W3Mn (Pm-3n)

W3Mn was derived from W3Re (Pm-3n) by replacing Re by Mn.

Method
The geometry is from PBEsol (Quantum ESPRESSO, 50 Ry cutoff) under symmetry constraints. Values from the machine-learned potential MACE-MPA-0 follow a separate relaxation.

Computing times, on virtual CPUs of a shared server
Method | k-points | One run
PBEsol (Quantum ESPRESSO) | 8×8×8 | 80 s on 6 CPUs
MACE-MPA-0 | n/a | under 1 s on 1 CPU
One run is the wall time to compute the 8-atom cell from scratch, at fixed geometry with those k-points, plus any analysis of its bands, orbitals and charges, which differs between methods.

The density of states is a broadened average over interpolated bands, and can be 20% or more from the value at the Fermi level itself. The properties listed below are for a state without spin. A further run found that under PBEsol a magnetic state lies lower, so the missing moment comes from the set-up and isn't that functional's prediction. The formation energy's elemental references include antiferromagnetic fcc Mn.

Structure
data_W3Mn
_symmetry_space_group_name_H-M 'Pm-3n'
_symmetry_Int_Tables_number 223
_cell_length_a 4.88
_cell_length_b 4.88
_cell_length_c 4.88
_cell_angle_alpha 90
_cell_angle_beta 90
_cell_angle_gamma 90
loop_
_atom_site_label
_atom_site_fract_x
_atom_site_fract_y
_atom_site_fract_z
W1 0 0.5 0.25
Mn1 0 0 0

Stability
At 0 K, MACE-MPA-0 finds a vibration that is very soft or unstable. In PBEsol it is unstable against its elements, as long as it has no moment.

Properties
Method | Formation energy (eV/atom) | Volume per atom (Å³) | Bulk modulus (GPa) | Density of states at E_F (states/eV per atom)
PBEsol | 0.089 | 14.53 | n/a | 1.02
MACE-MPA-0 | 0.102 | 14.83 | 125 | n/a

It has no band gap in PBEsol, and the states at the Fermi level are mainly W d and Mn d.